PbGeSe4 (Cmmm)

This crystal was built from PbGeO4 (Cmmm; itself made from GeO2 by substitution) by replacing O by Se.

Method
Structure relaxed by PBE in the program VASP. Also run on that structure: r2SCAN (VASP). Relaxed separately: the machine-learned potential SevenNet-0.

Computing times, on virtual CPUs of a shared server
Method | k-points | One run
PBE (VASP) | 7×7×10 | 4.5 min on 1 CPU
r2SCAN (VASP) | 7×7×10 | 3.2 min on 4 CPUs
SevenNet-0 | n/a | under 1 s on 1 CPU
One run is the wall time to compute the 6-atom cell from scratch, at fixed geometry with those k-points, plus any analysis of its bands, orbitals and charges, which differs between methods.

A machine-learned potential finds that this structure, once disturbed, distorts and gains at least 265 meV per atom. The density of states is a broadened average over interpolated bands, and can be 20% or more from the value at the Fermi level itself.

Properties
Formation energy (eV/atom): PBE gives 0.097, SevenNet-0 gives 0.014
Volume per atom (Å³): PBE gives 28.46, SevenNet-0 gives 28.76
Density of states at E_F (states/eV per atom): PBE gives 0.83, r2SCAN gives 0.75
Highest phonon at Γ (cm⁻¹): PBE gives 173, SevenNet-0 gives 205

It has no band gap in PBE, and the states at the Fermi level are mainly Se p.

Stability
At 0 K, PBE finds it unstable, with imaginary vibration at the zone centre (down to 86i cm⁻¹). In PBE it is unstable against its elements.

Structure
The crystal is orthorhombic (Cmmm). Its primitive cell in JSON:
{"lattice_angstrom": [[4.5954, -4.486, 0.0], [4.5954, 4.486, 0.0], [0.0, 0.0, 4.1417]], "species": ["Se", "Se", "Se", "Se", "Ge", "Pb"], "fractional": [[0.2809, 0.7191, 0.0], [0.8232, 0.8232, 0.5], [0.7191, 0.2809, 0.0], [0.1768, 0.1768, 0.5], [0.0, 0.0, 0.0], [0.5, 0.5, 0.5]]}